Relaxed structures: InGaN2

In InGaN2, every N atom was replaced by P, As or Sb. Each began in the structure of InGaN2, and the atoms and the lattice relaxed within its symmetry.

InGaP2 (P3m1), relaxed in PBE (VASP):
{"group": "P3m1", "cell": {"a": 4.041, "c": 20.038}, "sites": [["Ga", "1a", 0, 0, 0.1601], ["Ga", "1b", "1/3", "2/3", 0.0027], ["Ga", "1b", "1/3", "2/3", 0.6694], ["In", "1a", 0, 0, 0.5025], ["In", "1a", 0, 0, 0.8356], ["In", "1b", "1/3", "2/3", 0.3265], ["P", "1a", 0, 0, 0.0402], ["P", "1a", 0, 0, 0.3745], ["P", "1a", 0, 0, 0.7069], ["P", "1b", "1/3", "2/3", 0.1977], ["P", "1b", "1/3", "2/3", 0.5503], ["P", "1b", "1/3", "2/3", 0.8836]]}

InGaAs2 (P3m1), relaxed in PBE (VASP):
{"group": "P3m1", "cell": {"a": 4.21, "c": 20.887}, "sites": [["As", "1a", 0, 0, 0.0404], ["As", "1a", 0, 0, 0.3745], ["As", "1a", 0, 0, 0.707], ["As", "1b", "1/3", "2/3", 0.1984], ["As", "1b", "1/3", "2/3", 0.5498], ["As", "1b", "1/3", "2/3", 0.883], ["Ga", "1a", 0, 0, 0.1606], ["Ga", "1b", "1/3", "2/3", 0.0026], ["Ga", "1b", "1/3", "2/3", 0.6695], ["In", "1a", 0, 0, 0.5022], ["In", "1a", 0, 0, 0.8354], ["In", "1b", "1/3", "2/3", 0.3267]]}

InGaSb2 (P3m1), relaxed in PBE (VASP):
{"group": "P3m1", "cell": {"a": 4.533, "c": 22.446}, "sites": [["Ga", "1a", 0, 0, 0.1615], ["Ga", "1b", "1/3", "2/3", 0.0031], ["Ga", "1b", "1/3", "2/3", 0.6695], ["In", "1a", 0, 0, 0.5016], ["In", "1a", 0, 0, 0.8354], ["In", "1b", "1/3", "2/3", 0.3268], ["Sb", "1a", 0, 0, 0.0405], ["Sb", "1a", 0, 0, 0.3742], ["Sb", "1a", 0, 0, 0.7072], ["Sb", "1b", "1/3", "2/3", 0.1989], ["Sb", "1b", "1/3", "2/3", 0.5489], ["Sb", "1b", "1/3", "2/3", 0.8825]]}
